Relaxed structures: Sc3Ru2Cu

Films of Sc3Ru2Cu with (110) faces were cut to different thicknesses. Each has the bulk's composition, and bare surfaces. The in-plane lattice was held at the bulk's, and all atoms relaxed.

Sc3Ru2Cu (P4/mmm), relaxed in r2SCAN+rVV10:
{"group": "P4/mmm", "cell": {"a": 3.227, "c": 9.429}, "sites": [["Cu", "1d", 0.5, 0.5, 0.5], ["Ru", "2h", 0.5, 0.5, 0.1719], ["Sc", "1a", 0, 0, 0], ["Sc", "2g", 0, 0, 0.3259]]}

The (110) surface of Sc3Ru2Cu (P4/mmm), 4.5 Å film, relaxed in r2SCAN:
12
Lattice="9.4704 0 0 0 4.5783 0 0 0 15.2678" pbc="T T F"
Sc 3.019 2.289 6.447
Sc 6.451 2.289 6.447
Sc 0 2.289 6.515
Ru 1.633 0 6.669
Ru 7.838 0 6.669
Cu 4.735 0 6.81
Cu 4.735 2.289 8.458
Ru 1.633 2.289 8.599
Ru 7.838 2.289 8.599
Sc 0 0 8.753
Sc 3.019 0 8.82
Sc 6.451 0 8.82

The (110) surface of Sc3Ru2Cu (P4/mmm), 4.5 Å film, relaxed in PBEsol:
12
Lattice="9.4035 0 0 0 4.536 0 0 0 15.2678" pbc="T T F"
Sc 3.002 2.268 6.441
Sc 6.402 2.268 6.441
Sc 0 2.268 6.509
Ru 1.621 0 6.694
Ru 7.782 0 6.694
Cu 4.702 0 6.823
Cu 4.702 2.268 8.445
Ru 1.621 2.268 8.574
Ru 7.782 2.268 8.574
Sc 0 0 8.759
Sc 3.002 0 8.827
Sc 6.402 0 8.827

The (110) surface of Sc3Ru2Cu (P4/mmm), 4.5 Å film, relaxed in r2SCAN+rVV10:
12
Lattice="9.4286 0 0 0 4.5638 0 0 0 15.2678" pbc="T T F"
Sc 3.012 2.282 6.44
Sc 6.417 2.282 6.44
Sc 0 2.282 6.509
Ru 1.627 0 6.672
Ru 7.802 0 6.672
Cu 4.714 0 6.811
Cu 4.714 2.282 8.456
Ru 1.627 2.282 8.596
Ru 7.802 2.282 8.596
Sc 0 0 8.759
Sc 3.012 0 8.827
Sc 6.417 0 8.827

The (110) surface of Sc3Ru2Cu (P4/mmm), 6.8 Å film, relaxed in r2SCAN:
18
Lattice="9.4704 0 0 0 4.5783 0 0 0 17.5356" pbc="T T F"
Sc 0 2.289 6.516
Sc 3.056 2.289 6.482
Sc 6.414 2.289 6.482
Ru 1.618 0 6.606
Cu 4.735 0 6.617
Ru 7.853 0 6.606
Sc 0 0 8.768
Sc 3.083 0 8.768
Sc 6.387 0 8.768
Ru 1.625 2.289 8.768
Cu 4.735 2.289 8.768
Ru 7.845 2.289 8.768
Ru 1.618 0 10.929
Cu 4.735 0 10.919
Ru 7.853 0 10.929
Sc 0 2.289 11.019
Sc 3.056 2.289 11.054
Sc 6.414 2.289 11.054

The (110) surface of Sc3Ru2Cu (P4/mmm), 6.8 Å film, relaxed in PBEsol:
18
Lattice="9.4035 0 0 0 4.536 0 0 0 17.5356" pbc="T T F"
Sc 0 2.268 6.529
Sc 3.031 2.268 6.488
Sc 6.372 2.268 6.488
Ru 1.607 0 6.636
Cu 4.702 0 6.626
Ru 7.797 0 6.636
Sc 0 0 8.768
Sc 3.069 0 8.768
Sc 6.335 0 8.768
Ru 1.617 2.268 8.768
Cu 4.702 2.268 8.768
Ru 7.787 2.268 8.768
Ru 1.607 0 10.9
Cu 4.702 0 10.909
Ru 7.797 0 10.9
Sc 0 2.268 11.006
Sc 3.031 2.268 11.047
Sc 6.372 2.268 11.047

The (110) surface of Sc3Ru2Cu (P4/mmm), 6.8 Å film, relaxed in r2SCAN+rVV10:
18
Lattice="9.4286 0 0 0 4.5638 0 0 0 17.5356" pbc="T T F"
Sc 0 2.282 6.521
Sc 3.05 2.282 6.477
Sc 6.379 2.282 6.477
Ru 1.611 0 6.61
Cu 4.714 0 6.62
Ru 7.818 0 6.61
Sc 0 0 8.768
Sc 3.077 0 8.768
Sc 6.351 0 8.768
Ru 1.622 2.282 8.768
Cu 4.714 2.282 8.768
Ru 7.807 2.282 8.768
Ru 1.611 0 10.925
Cu 4.714 0 10.916
Ru 7.818 0 10.925
Sc 0 2.282 11.015
Sc 3.05 2.282 11.059
Sc 6.379 2.282 11.059

The (110) surface of Sc3Ru2Cu (P4/mmm), 9.1 Å film, relaxed in r2SCAN:
24
Lattice="9.4704 0 0 0 4.5783 0 0 0 19.8033" pbc="T T F"
Sc 3.057 2.289 6.45
Sc 6.413 2.289 6.45
Ru 1.622 0 6.614
Cu 4.735 0 6.63
Ru 7.848 0 6.614
Sc 0 2.289 6.555
Cu 4.735 2.289 8.606
Sc 0 0 8.779
Sc 3.096 0 8.77
Sc 6.374 0 8.77
Ru 1.633 2.289 8.754
Ru 7.837 2.289 8.754
Ru 1.633 0 11.049
Ru 7.837 0 11.049
Sc 0 2.289 11.024
Sc 3.096 2.289 11.033
Sc 6.374 2.289 11.033
Cu 4.735 0 11.197
Sc 0 0 13.248
Ru 1.622 2.289 13.189
Cu 4.735 2.289 13.173
Ru 7.848 2.289 13.189
Sc 3.057 0 13.353
Sc 6.413 0 13.353

The (110) surface of Sc3Ru2Cu (P4/mmm), 9.1 Å film, relaxed in PBEsol:
24
Lattice="9.4035 0 0 0 4.536 0 0 0 19.8033" pbc="T T F"
Sc 3.029 2.268 6.464
Sc 6.374 2.268 6.464
Sc 0 2.268 6.575
Ru 1.611 0 6.655
Cu 4.702 0 6.657
Ru 7.793 0 6.655
Cu 4.702 2.268 8.605
Sc 0 0 8.792
Sc 3.078 0 8.783
Sc 6.325 0 8.783
Ru 1.622 2.268 8.759
Ru 7.781 2.268 8.759
Ru 1.622 0 11.045
Ru 7.781 0 11.045
Sc 0 2.268 11.011
Sc 3.078 2.268 11.021
Sc 6.325 2.268 11.021
Cu 4.702 0 11.198
Ru 1.611 2.268 13.148
Cu 4.702 2.268 13.147
Ru 7.793 2.268 13.148
Sc 0 0 13.228
Sc 3.029 0 13.339
Sc 6.374 0 13.339

The (110) surface of Sc3Ru2Cu (P4/mmm), 9.1 Å film, relaxed in r2SCAN+rVV10:
24
Lattice="9.4286 0 0 0 4.5638 0 0 0 19.8033" pbc="T T F"
Sc 3.048 2.282 6.449
Sc 6.381 2.282 6.449
Ru 1.615 0 6.62
Cu 4.714 0 6.637
Ru 7.814 0 6.62
Sc 0 2.282 6.557
Cu 4.714 2.282 8.612
Sc 0 0 8.784
Sc 3.088 0 8.775
Sc 6.341 0 8.775
Ru 1.628 2.282 8.757
Ru 7.801 2.282 8.757
Ru 1.628 0 11.046
Ru 7.801 0 11.046
Sc 0 2.282 11.02
Sc 3.088 2.282 11.029
Sc 6.341 2.282 11.029
Cu 4.714 0 11.191
Sc 0 0 13.247
Ru 1.615 2.282 13.183
Cu 4.714 2.282 13.166
Ru 7.814 2.282 13.183
Sc 3.048 0 13.354
Sc 6.381 0 13.354
